Relaxed structures: HfTe

Hydrostatic pressure was applied to HfTe. The atoms and the lattice relaxed at each pressure.

HfTe (P-6m2), relaxed in TM (VASP):
{"group": "P-6m2", "cell": {"a": 3.677, "c": 3.861}, "sites": [["Hf", "1e", "2/3", "1/3", 0], ["Te", "1b", 0, 0, 0.5]]}

HfTe (P-6m2), relaxed in LAK (VASP):
{"group": "P-6m2", "cell": {"a": 3.786, "c": 3.881}, "sites": [["Hf", "1e", "2/3", "1/3", 0], ["Te", "1b", 0, 0, 0.5]]}

HfTe (P-6m2), relaxed in HSE12s (our DFT code):
{"group": "P-6m2", "cell": {"a": 3.731, "c": 3.851}, "sites": [["Hf", "1e", "2/3", "1/3", 0], ["Te", "1b", 0, 0, 0.5]]}

HfTe (P-6m2), relaxed in rev-vdW-DF2 (CP2K):
{"group": "P-6m2", "cell": {"a": 3.74, "c": 3.904}, "sites": [["Hf", "1e", "2/3", "1/3", 0], ["Te", "1b", 0, 0, 0.5]]}

HfTe (P-6m2), at 2 GPa, relaxed in r2SCAN (our DFT code):
{"group": "P-6m2", "cell": {"a": 3.721, "c": 3.839}, "sites": [["Hf", "1e", "2/3", "1/3", 0], ["Te", "1b", 0, 0, 0.5]]}

HfTe (P-6m2), at 2 GPa, relaxed in PBEsol (our DFT code):
{"group": "P-6m2", "cell": {"a": 3.661, "c": 3.839}, "sites": [["Hf", "1e", "2/3", "1/3", 0], ["Te", "1b", 0, 0, 0.5]]}

HfTe (P-6m2), at 2 GPa, relaxed in LDA (VASP):
{"group": "P-6m2", "cell": {"a": 3.643, "c": 3.805}, "sites": [["Hf", "1e", "2/3", "1/3", 0], ["Te", "1b", 0, 0, 0.5]]}

HfTe (P-6m2), at 2 GPa, relaxed in TM (VASP):
{"group": "P-6m2", "cell": {"a": 3.649, "c": 3.853}, "sites": [["Hf", "1e", "2/3", "1/3", 0], ["Te", "1b", 0, 0, 0.5]]}

HfTe (P-6m2), at 2 GPa, relaxed in LAK (VASP):
{"group": "P-6m2", "cell": {"a": 3.755, "c": 3.871}, "sites": [["Hf", "1e", "2/3", "1/3", 0], ["Te", "1b", 0, 0, 0.5]]}

HfTe (P-6m2), at 2 GPa, relaxed in HSE06 (our DFT code):
{"group": "P-6m2", "cell": {"a": 3.701, "c": 3.842}, "sites": [["Hf", "1e", "2/3", "1/3", 0], ["Te", "1b", 0, 0, 0.5]]}

HfTe (P-6m2), at 2 GPa, relaxed in HSE12s (our DFT code):
{"group": "P-6m2", "cell": {"a": 3.703, "c": 3.842}, "sites": [["Hf", "1e", "2/3", "1/3", 0], ["Te", "1b", 0, 0, 0.5]]}

HfTe (P-6m2), at 2 GPa, relaxed in rev-vdW-DF2 (CP2K):
{"group": "P-6m2", "cell": {"a": 3.709, "c": 3.894}, "sites": [["Hf", "1e", "2/3", "1/3", 0], ["Te", "1b", 0, 0, 0.5]]}

HfTe (P-6m2), at 4 GPa, relaxed in r2SCAN (our DFT code):
{"group": "P-6m2", "cell": {"a": 3.694, "c": 3.83}, "sites": [["Hf", "1e", "2/3", "1/3", 0], ["Te", "1b", 0, 0, 0.5]]}

HfTe (P-6m2), at 4 GPa, relaxed in PBEsol (our DFT code):
{"group": "P-6m2", "cell": {"a": 3.634, "c": 3.832}, "sites": [["Hf", "1e", "2/3", "1/3", 0], ["Te", "1b", 0, 0, 0.5]]}

HfTe (P-6m2), at 4 GPa, relaxed in LDA (VASP):
{"group": "P-6m2", "cell": {"a": 3.617, "c": 3.799}, "sites": [["Hf", "1e", "2/3", "1/3", 0], ["Te", "1b", 0, 0, 0.5]]}

HfTe (P-6m2), at 4 GPa, relaxed in TM (VASP):
{"group": "P-6m2", "cell": {"a": 3.623, "c": 3.846}, "sites": [["Hf", "1e", "2/3", "1/3", 0], ["Te", "1b", 0, 0, 0.5]]}

HfTe (P-6m2), at 4 GPa, relaxed in LAK (VASP):
{"group": "P-6m2", "cell": {"a": 3.726, "c": 3.861}, "sites": [["Hf", "1e", "2/3", "1/3", 0], ["Te", "1b", 0, 0, 0.5]]}

HfTe (P-6m2), at 4 GPa, relaxed in HSE06 (our DFT code):
{"group": "P-6m2", "cell": {"a": 3.674, "c": 3.834}, "sites": [["Hf", "1e", "2/3", "1/3", 0], ["Te", "1b", 0, 0, 0.5]]}

HfTe (P-6m2), at 4 GPa, relaxed in HSE12s (our DFT code):
{"group": "P-6m2", "cell": {"a": 3.676, "c": 3.833}, "sites": [["Hf", "1e", "2/3", "1/3", 0], ["Te", "1b", 0, 0, 0.5]]}

HfTe (P-6m2), at 4 GPa, relaxed in rev-vdW-DF2 (CP2K):
{"group": "P-6m2", "cell": {"a": 3.681, "c": 3.885}, "sites": [["Hf", "1e", "2/3", "1/3", 0], ["Te", "1b", 0, 0, 0.5]]}

HfTe (P-6m2), at 8 GPa, relaxed in r2SCAN (our DFT code):
{"group": "P-6m2", "cell": {"a": 3.644, "c": 3.814}, "sites": [["Hf", "1e", "2/3", "1/3", 0], ["Te", "1b", 0, 0, 0.5]]}

HfTe (P-6m2), at 8 GPa, relaxed in PBEsol (our DFT code):
{"group": "P-6m2", "cell": {"a": 3.586, "c": 3.819}, "sites": [["Hf", "1e", "2/3", "1/3", 0], ["Te", "1b", 0, 0, 0.5]]}

HfTe (P-6m2), at 8 GPa, relaxed in LDA (VASP):
{"group": "P-6m2", "cell": {"a": 3.571, "c": 3.788}, "sites": [["Hf", "1e", "2/3", "1/3", 0], ["Te", "1b", 0, 0, 0.5]]}

HfTe (P-6m2), at 8 GPa, relaxed in TM (VASP):
{"group": "P-6m2", "cell": {"a": 3.576, "c": 3.833}, "sites": [["Hf", "1e", "2/3", "1/3", 0], ["Te", "1b", 0, 0, 0.5]]}

HfTe (P-6m2), at 8 GPa, relaxed in LAK (VASP):
{"group": "P-6m2", "cell": {"a": 3.674, "c": 3.845}, "sites": [["Hf", "1e", "2/3", "1/3", 0], ["Te", "1b", 0, 0, 0.5]]}

HfTe (P-6m2), at 8 GPa, relaxed in HSE06 (our DFT code):
{"group": "P-6m2", "cell": {"a": 3.626, "c": 3.819}, "sites": [["Hf", "1e", "2/3", "1/3", 0], ["Te", "1b", 0, 0, 0.5]]}

HfTe (P-6m2), at 8 GPa, relaxed in HSE12s (our DFT code):
{"group": "P-6m2", "cell": {"a": 3.629, "c": 3.818}, "sites": [["Hf", "1e", "2/3", "1/3", 0], ["Te", "1b", 0, 0, 0.5]]}

HfTe (P-6m2), at 8 GPa, relaxed in rev-vdW-DF2 (CP2K):
{"group": "P-6m2", "cell": {"a": 3.631, "c": 3.868}, "sites": [["Hf", "1e", "2/3", "1/3", 0], ["Te", "1b", 0, 0, 0.5]]}
